Computed properties of PtNi4Si5 (P4/mmm)

PtNi4Si5 was modelled from PtNi4Al5 (P4/mmm; itself made from NiAl by substitution) by replacing Al by Si.

How was it computed?
Structure relaxed by PBEsol in the program GPAW. Relaxed separately: the machine-learned potential MACE-MPA-0 and rev-vdW-DF2 (VASP).

Computing times, on virtual CPUs of a shared server
Method | k-points | Work | Runs | Total CPU time
rev-vdW-DF2 (VASP) | 10×10×2 | 4 cells of 10 atoms, relaxed | 22 | 1.7 h
MACE-MPA-0 | n/a | 4 cells of 10 atoms, relaxed, some with phonons and elastic constants | 83 | 0.7 min
This crystal was computed as one of a series. A total includes any relaxation, mostly from another method's geometry, and further runs for band edges, spin states, other properties or references, whose cells and meshes can differ.

A machine-learned potential finds that this structure, once disturbed, distorts and gains at least 91 meV per atom. The properties listed below are for a state with no moment on Ni. The density of states is a broadened average over interpolated bands, and can be 20% or more from the value at the Fermi level itself.

Where are the atoms?
The crystal is tetragonal (P4/mmm). Its primitive cell in JSON:
{"lattice_angstrom": [[2.8257, 0.0, 0.0], [0.0, 2.8257, 0.0], [0.0, 0.0, 14.6475]], "species": ["Si", "Si", "Si", "Si", "Si", "Ni", "Ni", "Ni", "Ni", "Pt"], "fractional": [[0.5, 0.5, 0.8111], [0.5, 0.5, 0.6188], [0.5, 0.5, 0.3812], [0.5, 0.5, 0.1889], [0.5, 0.5, 0.0], [0.0, 0.0, 0.9047], [0.0, 0.0, 0.7173], [0.0, 0.0, 0.2827], [0.0, 0.0, 0.0953], [0.0, 0.0, 0.5]]}

What is known of its stability?
At 0 K, PBEsol in the program VASP finds no imaginary vibration at the zone centre, though MACE-MPA-0 finds it unstable against strain.

What does the calculation predict?
Formation energy (eV/atom): PBEsol gives −0.340, MACE-MPA-0 gives −0.264, rev-vdW-DF2 gives −0.237
Volume per atom (Å³): PBEsol gives 11.70, MACE-MPA-0 gives 11.84, rev-vdW-DF2 gives 11.96
Density of states at E_F (states/eV per atom): PBEsol gives 0.32, rev-vdW-DF2 gives 0.36
Highest phonon at Γ (cm⁻¹): MACE-MPA-0 gives 306

It has no band gap in PBEsol.